Relaxed structures: LiZnPO4

A uniaxial stress strained LiZnPO4 along [100]. Positive strain is tensile. The atoms and the rest of the lattice relaxed, so that the only stress is the imposed one.

LiZnPO4 (I-4), relaxed in optB88-vdW+U (VASP):
{"group": "I-4", "cell": {"a": 4.677, "c": 7.441}, "sites": [["Li", "2a", 0, 0, 0], ["O", "8g", 0.1856, 0.2997, 0.6313], ["P", "2d", 0, 0.5, 0.75], ["Zn", "2b", 0, 0, 0.5]]}

LiZnPO4 (I-4), -1% uniaxial strain along [100], relaxed in r2SCAN (our DFT code):
{"group": "C2", "cell": {"a": 6.641, "b": 7.454, "c": 4.672, "beta": 134.67}, "sites": [["Li", "2a", 0, 0.0016, 0], ["O", "4c", 0.1884, 0.6322, 0.4951], ["O", "4c", 0.1921, 0.8678, 0.8816], ["P", "2b", 0, 0.75, 0.5], ["Zn", "2a", 0, 0.4982, 0]]}

LiZnPO4 (I-4), -1% uniaxial strain along [100], relaxed in PBEsol (our DFT code):
{"group": "C2", "cell": {"a": 6.65, "b": 7.463, "c": 4.679, "beta": 134.67}, "sites": [["Li", "2a", 0, 0.0016, 0], ["O", "4c", 0.1888, 0.6321, 0.4938], ["O", "4c", 0.1938, 0.8679, 0.8837], ["P", "2b", 0, 0.75, 0.5], ["Zn", "2a", 0, 0.4983, 0]]}

LiZnPO4 (I-4), -1% uniaxial strain along [100], relaxed in optB88-vdW+U (VASP):
{"group": "C2", "cell": {"a": 6.582, "b": 7.484, "c": 4.631, "beta": 134.67}, "sites": [["Li", "2a", 0, 0.0017, 0], ["O", "4c", 0.186, 0.6317, 0.4846], ["O", "4c", 0.2001, 0.8682, 0.8871], ["P", "2b", 0, 0.75, 0.5], ["Zn", "2a", 0, 0.4984, 0]]}

LiZnPO4 (I-4), -0.5% uniaxial strain along [100], relaxed in r2SCAN (our DFT code):
{"group": "C2", "cell": {"a": 6.657, "b": 7.433, "c": 4.695, "beta": 134.84}, "sites": [["Li", "2a", 0, 0.0008, 0], ["O", "4c", 0.1882, 0.632, 0.4954], ["O", "4c", 0.1922, 0.868, 0.881], ["P", "2b", 0, 0.75, 0.5], ["Zn", "2a", 0, 0.4991, 0]]}

LiZnPO4 (I-4), -0.5% uniaxial strain along [100], relaxed in PBEsol (our DFT code):
{"group": "C2", "cell": {"a": 6.666, "b": 7.442, "c": 4.702, "beta": 134.83}, "sites": [["Li", "2a", 0, 0.0008, 0], ["O", "4c", 0.1886, 0.6319, 0.4941], ["O", "4c", 0.1939, 0.8682, 0.8831], ["P", "2b", 0, 0.75, 0.5], ["Zn", "2a", 0, 0.4992, 0]]}

LiZnPO4 (I-4), -0.5% uniaxial strain along [100], relaxed in optB88-vdW+U (VASP):
{"group": "C2", "cell": {"a": 6.598, "b": 7.462, "c": 4.654, "beta": 134.83}, "sites": [["Li", "2a", 0, 0.0008, 0], ["O", "4c", 0.1858, 0.6315, 0.485], ["O", "4c", 0.2002, 0.8685, 0.8865], ["P", "2b", 0, 0.75, 0.5], ["Zn", "2a", 0, 0.4992, 0]]}

LiZnPO4 (I-4), +0.5% uniaxial strain along [100], relaxed in r2SCAN (our DFT code):
{"group": "C2", "cell": {"a": 6.688, "b": 7.389, "c": 4.717, "beta": 134.84}, "sites": [["Li", "2a", 0, 0.9992, 0], ["O", "4c", 0.1872, 0.3685, 0.4948], ["O", "4c", 0.1918, 0.1314, 0.8796], ["P", "2b", 0, 0.25, 0.5], ["Zn", "2a", 0, 0.5009, 0]]}

LiZnPO4 (I-4), +0.5% uniaxial strain along [100], relaxed in PBEsol (our DFT code):
{"group": "C2", "cell": {"a": 6.697, "b": 7.398, "c": 4.724, "beta": 134.83}, "sites": [["Li", "2a", 0, 0.9992, 0], ["O", "4c", 0.1876, 0.3686, 0.4934], ["O", "4c", 0.1935, 0.1313, 0.8817], ["P", "2b", 0, 0.25, 0.5], ["Zn", "2a", 0, 0.5008, 0]]}

LiZnPO4 (I-4), +0.5% uniaxial strain along [100], relaxed in optB88-vdW+U (VASP):
{"group": "C2", "cell": {"a": 6.63, "b": 7.419, "c": 4.676, "beta": 134.84}, "sites": [["Li", "2a", 0, 0.9992, 0], ["O", "4c", 0.1848, 0.369, 0.4844], ["O", "4c", 0.1998, 0.131, 0.8851], ["P", "2b", 0, 0.25, 0.5], ["Zn", "2a", 0, 0.5008, 0]]}

LiZnPO4 (I-4), +1% uniaxial strain along [100], relaxed in r2SCAN (our DFT code):
{"group": "C2", "cell": {"a": 6.703, "b": 7.367, "c": 4.716, "beta": 134.67}, "sites": [["Li", "2a", 0, 0.9985, 0], ["O", "4c", 0.1864, 0.3688, 0.4938], ["O", "4c", 0.1913, 0.1312, 0.8788], ["P", "2b", 0, 0.2499, 0.5], ["Zn", "2a", 0, 0.5017, 0]]}

LiZnPO4 (I-4), +1% uniaxial strain along [100], relaxed in PBEsol (our DFT code):
{"group": "C2", "cell": {"a": 6.711, "b": 7.377, "c": 4.722, "beta": 134.67}, "sites": [["Li", "2a", 0, 0.9985, 0], ["O", "4c", 0.1868, 0.3689, 0.4925], ["O", "4c", 0.193, 0.1311, 0.8809], ["P", "2b", 0, 0.25, 0.5], ["Zn", "2a", 0, 0.5017, 0]]}

LiZnPO4 (I-4), +1% uniaxial strain along [100], relaxed in optB88-vdW+U (VASP):
{"group": "C2", "cell": {"a": 6.644, "b": 7.396, "c": 4.675, "beta": 134.68}, "sites": [["Li", "2a", 0, 0.9984, 0], ["O", "4c", 0.1841, 0.3692, 0.4836], ["O", "4c", 0.1993, 0.1308, 0.8844], ["P", "2b", 0, 0.25, 0.5], ["Zn", "2a", 0, 0.5016, 0]]}

LiZnPO4 (I-4), +1% uniaxial strain along [100], other dimensions held, relaxed in r2SCAN (our DFT code):
{"group": "C2", "cell": {"a": 6.707, "b": 7.411, "c": 4.719, "beta": 134.71}, "sites": [["Li", "2a", 0, 0.9986, 0], ["O", "4c", 0.1857, 0.3684, 0.493], ["O", "4c", 0.1917, 0.1315, 0.8785], ["P", "2b", 0, 0.2499, 0.5], ["Zn", "2a", 0, 0.5017, 0]]}

LiZnPO4 (I-4), +1% uniaxial strain along [100], other dimensions held, relaxed in PBEsol (our DFT code):
{"group": "C2", "cell": {"a": 6.717, "b": 7.42, "c": 4.726, "beta": 134.71}, "sites": [["Li", "2a", 0, 0.9986, 0], ["O", "4c", 0.1861, 0.3685, 0.4916], ["O", "4c", 0.1934, 0.1314, 0.8805], ["P", "2b", 0, 0.25, 0.5], ["Zn", "2a", 0, 0.5016, 0]]}

LiZnPO4 (I-4), +1% uniaxial strain along [100], other dimensions held, relaxed in optB88-vdW+U (VASP):
{"group": "C2", "cell": {"a": 6.648, "b": 7.44, "c": 4.677, "beta": 134.71}, "sites": [["Li", "2a", 0, 0.9985, 0], ["O", "4c", 0.1834, 0.3689, 0.4828], ["O", "4c", 0.1995, 0.1311, 0.884], ["P", "2b", 0, 0.25, 0.5], ["Zn", "2a", 0, 0.5015, 0]]}
